Relaxed structures: KAsF4

In KAsF4, a fraction x of the K atoms was replaced by Rb. Every composition used one cell of 12 atoms with 2 of these sites, and the atoms and the lattice relaxed.

KAsF4 (C2), relaxed in PBEsol (doubtful):
{"group": "C2", "cell": {"a": 7.777, "b": 4.566, "c": 6.237, "beta": 110.1}, "sites": [["As", "2b", 0, 0.5086, 0.5], ["F", "4c", 0.125, 0.4735, 0.8275], ["F", "4c", 0.1507, 0.2351, 0.4637], ["K", "2a", 0, 0.9999, 0]]}

RbKAs2F8 (C2), relaxed in r2SCAN:
{"group": "C2", "cell": {"a": 12.036, "b": 4.605, "c": 8.009, "beta": 105.46}, "sites": [["As", "4c", 0.2452, 0.0117, 0.7407], ["F", "4c", 0.0801, 0.9796, 0.6941], ["F", "4c", 0.0906, 0.4576, 0.217], ["F", "4c", 0.2311, 0.7366, 0.5834], ["F", "4c", 0.2466, 0.2577, 0.0921], ["K", "2b", 0, 0.4924, 0.5], ["Rb", "2a", 0, 0.973, 0]]}

RbAsF4 (C2), relaxed in r2SCAN:
{"group": "C2", "cell": {"a": 8.205, "b": 4.671, "c": 6.556, "beta": 117.34}, "sites": [["As", "2b", 0, 0.5119, 0.5], ["F", "4c", 0.1042, 0.4666, 0.8276], ["F", "4c", 0.1624, 0.2543, 0.5166], ["Rb", "2a", 0, 0.9723, 0]]}
